Computed properties of WCo2B4 (Immm)

This crystal was built from MoCo2B4 (Immm) by replacing Mo by W.

The DFT code relaxed the cell in r2SCAN, with the DFT code's soft PAW datasets, plane waves to 500 eV, Gaussian smearing of 0.1 eV. A copy was also relaxed with the hybrid HSE06.

Computing times, on virtual CPUs of a shared AMD EPYC server
Method | k-points | One run
r2SCAN | 13×13×13 | 81 s on 1 CPU
r2SCAN+rVV10 | 13×13×13 | 48 s on 1 CPU
HSE06 | 11×11×11 | 30 s on 8 CPUs
One run is the wall time to compute the 7-atom cell from scratch, at fixed geometry with those k-points, plus any analysis of its bands, orbitals and charges, which differs between methods.

The properties listed below are for a state with no moment on Co. The resistivity is only the part that phonons cause in a perfect, ordered crystal, by the Boltzmann equation with harmonic phonons and no thermal expansion. In tests, half of 74 compounds measured 1.1 to 2 times r2SCAN's value, or 1.2 to 2.1 times PBEsol's, in part from their defects. A quarter measured more, carbides often several times as much, and a few about a third less than was computed. Spin-orbit coupling is left out, and can matter with W: in tests with Ta, W, Re, Ir and Pt, leaving it out put the resistivity 4 to 36% low. The mean over directions is the inverse of the mean conductivity, and is near a polycrystal's value. HSE06 tends to make a metal's bands too wide and its moments too large, so a GGA is often nearer to measurement.

data_WCo2B4
_symmetry_space_group_name_H-M 'Immm'
_symmetry_Int_Tables_number 71
_cell_length_a 3.011
_cell_length_b 3.056
_cell_length_c 12.357
_cell_angle_alpha 90
_cell_angle_beta 90
_cell_angle_gamma 90
loop_
_atom_site_label
_atom_site_fract_x
_atom_site_fract_y
_atom_site_fract_z
B1 0 0 0.4251
B2 0 0.5 0.1522
Co1 0.5 0 0.1854
W1 0 0 0

Property | Method and value
Formation energy (eV/atom) | r2SCAN gives −0.295, HSE06 gives −0.194
Volume per atom (Å³) | r2SCAN gives 8.12, HSE06 gives 8.01
Resistivity from phonons at 300 K (mean over directions), in μΩ cm | r2SCAN gives 9.94

It has no band gap in r2SCAN, and the states at the Fermi level are mainly Co d. It has none in HSE06 either. PBEsol in a DFT program disagrees on the formation energy, giving −0.418 eV/atom.

At 0 K, r2SCAN finds no imaginary vibration in a supercell of 448 atoms.